Crystal record: Al6SbAsTe4 (C2/m)

This crystal was derived from Sc3SbTe2 (Immm) by replacing Sc by Al, then replacing 50% of the Sb by As in an ordered pattern.

How was it computed?
The geometry is from PBEsol (420 eV cutoff) under symmetry constraints. Values from the hybrid HSE06, the machine-learned potential PET-MAD-S 1.6 and r2SCAN follow a separate relaxation.

Computing times, on virtual CPUs of a shared Intel Xeon server
Method | k-points | One run
PBEsol | 6×6×5 | 4.3 min on 1 CPU
r2SCAN | 6×6×5 | 3.8 min on 1 CPU
HSE06 | 6×6×5 | 4.2 min on 8 CPUs
HISS | 6×6×5 | 3.6 min on 8 CPUs
PET-MAD-S 1.6 | n/a | under 1 s on 1 CPU
One run is the wall time to compute the 12-atom cell from scratch, at fixed geometry with those k-points, plus any analysis of its bands, orbitals and charges, which differs between methods.

HSE06 tends to make a metal's bands too wide and its moments too large, so a GGA is often nearer to measurement. The density of states is a broadened average over interpolated bands, and can be 20% or more from the value at the Fermi level itself.

What does the calculation predict?
Property | PBEsol | HSE06 | PET-MAD-S 1.6 | r2SCAN
Formation energy (eV/atom) | −0.210 | −0.248 | −0.264 | −0.211
Volume per atom (Å³) | 22.89 | 23.12 | 23.16 | 23.47
Bulk modulus (GPa) | 66 | n/a | 65 | 62
Density of states within 0.4 eV of E_F (states/eV per atom) | 0.28 | 0.24 | n/a | 0.26
Shear modulus (GPa) | 32 | n/a | 43 | 33
Debye temperature from elasticity (K) | 290 | n/a | 332 | 295

It has no band gap in PBEsol. It has none in HSE06 or HISS either.

What is known of its stability?
At 0 K, PBEsol finds no imaginary vibration at the zone centre.

Where are the atoms?
The crystal is monoclinic (C2/m). Its primitive cell in fractional coordinates:
a, b, c = 6.976, 6.976, 6.935 Å; α, β, γ = 99.41°, 80.59°, 59.54°
Al 0.9862 0.0138 0.999
Al 0.5138 0.4862 0.501
Al 0.1382 0.1638 0.5106
Al 0.6638 0.6382 0.9894
Al 0.3618 0.3362 0.9894
Al 0.8362 0.8618 0.5106
As 0.75 0.25 0.75
Sb 0.25 0.75 0.25
Te 0.0802 0.5802 0.75
Te 0.579 0.079 0.25
Te 0.4198 0.9198 0.75
Te 0.921 0.421 0.25